Relaxed structures: Ta3MoC2

One point defect at a time was put into Ta3MoC2: Mo vacancy; Mo-on-Ta antisite (site 1 of 3); Ta vacancy (site 2 of 3). The perfect cell has 24 atoms. Its lattice was held, and the atoms relaxed.

A neutral Mo vacancy in Ta3MoC2 (P3m1), 24-atom cell, relaxed in r2SCAN (VASP):
{"group": "P3m1", "cell": {"a": 6.21, "c": 9.702}, "sites": [["C", "1c", "2/3", "1/3", 0.5076], ["C", "1c", "2/3", "1/3", 0.9933], ["C", "3d", 0.1668, 0.3335, 0.998], ["C", "3d", 0.1706, 0.3412, 0.5071], ["Mo", "3d", 0.0051, 0.5026, 0.622], ["Ta", "1a", 0, 0, 0.1273], ["Ta", "1b", "1/3", "2/3", 0.3693], ["Ta", "1b", "1/3", "2/3", 0.8662], ["Ta", "3d", 0.3271, 0.1636, 0.383], ["Ta", "3d", 0.328, 0.164, 0.8679], ["Ta", "3d", 0.5004, 0.0008, 0.1259]]}

A neutral Mo vacancy in Ta3MoC2 (P3m1), 24-atom cell, relaxed in PBEsol (VASP):
{"group": "P3m1", "cell": {"a": 6.174, "c": 9.655}, "sites": [["C", "1c", "2/3", "1/3", 0.5079], ["C", "1c", "2/3", "1/3", 0.9936], ["C", "3d", 0.1667, 0.3334, 0.9975], ["C", "3d", 0.1697, 0.3394, 0.5084], ["Mo", "3d", 0.0049, 0.5024, 0.6217], ["Ta", "1a", 0, 0, 0.1265], ["Ta", "1b", "1/3", "2/3", 0.3702], ["Ta", "1b", "1/3", "2/3", 0.8663], ["Ta", "3d", 0.3273, 0.1637, 0.3829], ["Ta", "3d", 0.3292, 0.1646, 0.8676], ["Ta", "3d", 0.5003, 0.0007, 0.1256]]}

A neutral Mo-on-Ta antisite (site 1 of 3) in Ta3MoC2 (P3m1), 24-atom cell, relaxed in r2SCAN (VASP):
{"group": "P3m1", "cell": {"a": 6.21, "c": 9.702}, "sites": [["C", "1b", "1/3", "2/3", 0.5066], ["C", "1b", "1/3", "2/3", 0.9962], ["C", "3d", 0.3333, 0.1666, 0.5058], ["C", "3d", 0.3345, 0.1672, 0.9963], ["Mo", "1a", 0, 0, 0.8737], ["Mo", "1c", "2/3", "1/3", 0.6253], ["Mo", "3d", 0.1659, 0.3317, 0.6261], ["Ta", "1a", 0, 0, 0.3776], ["Ta", "1c", "2/3", "1/3", 0.1247], ["Ta", "3d", 0.0005, 0.5002, 0.3782], ["Ta", "3d", 0.1661, 0.3322, 0.1249], ["Ta", "3d", 0.5001, 0.0002, 0.8673]]}

A neutral Mo-on-Ta antisite (site 1 of 3) in Ta3MoC2 (P3m1), 24-atom cell, relaxed in PBEsol (VASP):
{"group": "P3m1", "cell": {"a": 6.174, "c": 9.655}, "sites": [["C", "1b", "1/3", "2/3", 0.5073], ["C", "1b", "1/3", "2/3", 0.9963], ["C", "3d", 0.3332, 0.1666, 0.5064], ["C", "3d", 0.3339, 0.1669, 0.996], ["Mo", "1a", 0, 0, 0.8745], ["Mo", "1c", "2/3", "1/3", 0.6245], ["Mo", "3d", 0.1658, 0.3316, 0.6256], ["Ta", "1a", 0, 0, 0.3781], ["Ta", "1c", "2/3", "1/3", 0.124], ["Ta", "3d", 0, 0.5, 0.8674], ["Ta", "3d", 0.0005, 0.5003, 0.3787], ["Ta", "3d", 0.1662, 0.3324, 0.1245]]}

A neutral Ta vacancy (site 2 of 3) in Ta3MoC2 (P3m1), 24-atom cell, relaxed in r2SCAN (VASP):
{"group": "P3m1", "cell": {"a": 6.21, "c": 9.702}, "sites": [["C", "1b", "1/3", "2/3", 0.5031], ["C", "1b", "1/3", "2/3", 0.9997], ["C", "3d", 0.3338, 0.1669, 0.9965], ["C", "3d", 0.3372, 0.1686, 0.5041], ["Mo", "1c", "2/3", "1/3", 0.6347], ["Mo", "3d", 0.1625, 0.3251, 0.6207], ["Ta", "1a", 0, 0, 0.8674], ["Ta", "1c", "2/3", "1/3", 0.1288], ["Ta", "3d", 0.1643, 0.3287, 0.1265], ["Ta", "3d", 0.5004, 0.0008, 0.8684], ["Ta", "3d", 0.5021, 0.0043, 0.3798]]}

A neutral Ta vacancy (site 2 of 3) in Ta3MoC2 (P3m1), 24-atom cell, relaxed in PBEsol (VASP):
{"group": "P3m1", "cell": {"a": 6.174, "c": 9.655}, "sites": [["C", "1b", "1/3", "2/3", 0.5039], ["C", "1b", "1/3", "2/3", 0.9993], ["C", "3d", 0.3334, 0.1667, 0.9968], ["C", "3d", 0.3359, 0.168, 0.5041], ["Mo", "1c", "2/3", "1/3", 0.6332], ["Mo", "3d", 0.1627, 0.3254, 0.6206], ["Ta", "1a", 0, 0, 0.868], ["Ta", "1c", "2/3", "1/3", 0.1279], ["Ta", "3d", 0.1649, 0.3299, 0.1265], ["Ta", "3d", 0.5003, 0.0006, 0.8684], ["Ta", "3d", 0.5022, 0.0045, 0.38]]}
